Tetragonal Ti3MnFe2 from first principles

The starting structure is a calculated one from the Alexandria database (agm003435981).

Method
We optimised the atoms and lattice with plane-wave PBEsol in GPAW, keeping the symmetry. For comparison we relaxed it with the machine-learned potential PET-OMat-S and TM (VASP).

Computing times, on virtual CPUs of a shared Intel Xeon server
Method | k-points | One run
PBEsol (GPAW) | 12×12×4 | 2.5 min on 6 CPUs
TM (VASP) | 12×12×4 | not given
r2SCAN (GPAW) | 12×12×4 | 7.8 min on 8 CPUs
PET-OMat-S | n/a | under 1 s on 1 CPU
PBEsol+DMFT (w2dynamics) | 16×16×6 | not given
One run is the wall time to compute the 6-atom cell from scratch, at fixed geometry with those k-points, plus any analysis of its bands, orbitals and charges, which differs between methods. DMFT's k-points and times are for primitive cells, which can have fewer atoms, and one run covers its bands and all the iterations of its loop.

The formation energy's elemental references include antiferromagnetic fcc Mn. TM is Tao and Mo's meta-GGA, which comes from an expansion of the density matrix. Bulk Ti3MnFe2 was computed with parallel spins. At its relaxed geometry under PBEsol, one antiparallel start ends within 15 meV per magnetic atom, so the true order is left open.

Structure
The crystal is tetragonal (P4/mmm). Its primitive cell in JSON:
{"lattice_angstrom": [[2.927, 0.0, 0.0], [0.0, 2.927, 0.0], [0.0, 0.0, 8.8017]], "species": ["Ti", "Ti", "Ti", "Mn", "Fe", "Fe"], "fractional": [[0.0, 0.0, 0.0], [0.0, 0.0, 0.3338], [0.0, 0.0, 0.6662], [0.5, 0.5, 0.5], [0.5, 0.5, 0.1645], [0.5, 0.5, 0.8355]]}

Properties
Property | Method and value
Formation energy (eV/atom) | PBEsol gives −0.416, PET-OMat-S gives −0.391, TM gives −0.365
Spin moment per atom (μB) | PBEsol gives 0.06, TM gives 0.06
Volume per atom (Å³) | PBEsol gives 12.57, PET-OMat-S gives 12.99, TM gives 12.70
Bulk modulus (GPa) | PBEsol gives 205, PET-OMat-S gives 179

It has no band gap in PBEsol, and the states at the Fermi level are mainly Mn d and Fe d. With 16×16×6 k-points in place of 12×12×4, PBEsol gives a spin moment per atom of 0.00 μB. RPA@PBEsol in the program VASP has no result, as its orbitals don't keep the cell's spin state. Dynamical mean-field theory (PBEsol+DMFT in w2dynamics; U = 6.6 eV and J = 0.82 eV on Fe d; U = 6 eV and J = 0.76 eV on Mn d; U = 3.7 eV and J = 0.57 eV on Ti d) describes the paramagnet at 600 K. Such results depend on U and J. The paramagnet is a Fermi liquid. It has a mass enhancement of 1.4 and no large unscreened d moment.

Stability
At 0 K, PBEsol in the program VASP finds no imaginary vibration at the zone centre.